Crystal record: RbKTl4Bi2 (R-3m)

The starting structure is that of RbTl2Bi (Fm-3m), with half of the Rb replaced by K in one ordered arrangement.

How was it computed?
The geometry is from PBEsol (VASP, 450 eV cutoff) under symmetry constraints. Values from the machine-learned potential PET-OMat-S follow a separate relaxation.

Computing times, on virtual CPUs of a shared server
Method | k-points | One run
PBEsol (VASP) | 5×5×5 | 3.5 min on 1 CPU
PET-OMat-S | n/a | under 1 s on 1 CPU
One run is the wall time to compute the 8-atom cell from scratch, at fixed geometry with those k-points, plus any analysis of its bands, orbitals and charges, which differs between methods.

What does the calculation predict?
Property | Method and value
Formation energy (eV/atom) | PBEsol gives −0.182, PET-OMat-S gives −0.175
Bulk modulus (GPa) | PET-OMat-S gives 22

What is known of its stability?
At 0 K, PET-OMat-S finds no imaginary vibration in a supercell of 32 atoms.

Where are the atoms?
The crystal is trigonal (R-3m). Its primitive cell in POSCAR format:
RbKTl4Bi2
1.0
2.8428 4.9238 0
-2.8428 4.9238 0
0 -3.2825 9.2257
K Rb Tl Bi
1 1 4 2
Direct
0.5 0.5 0.5
0 0 0
0.3766 0.3766 0.1298
0.1262 0.1262 0.3785
0.8738 0.8738 0.6215
0.6234 0.6234 0.8702
0.751 0.751 0.2531
0.249 0.249 0.7469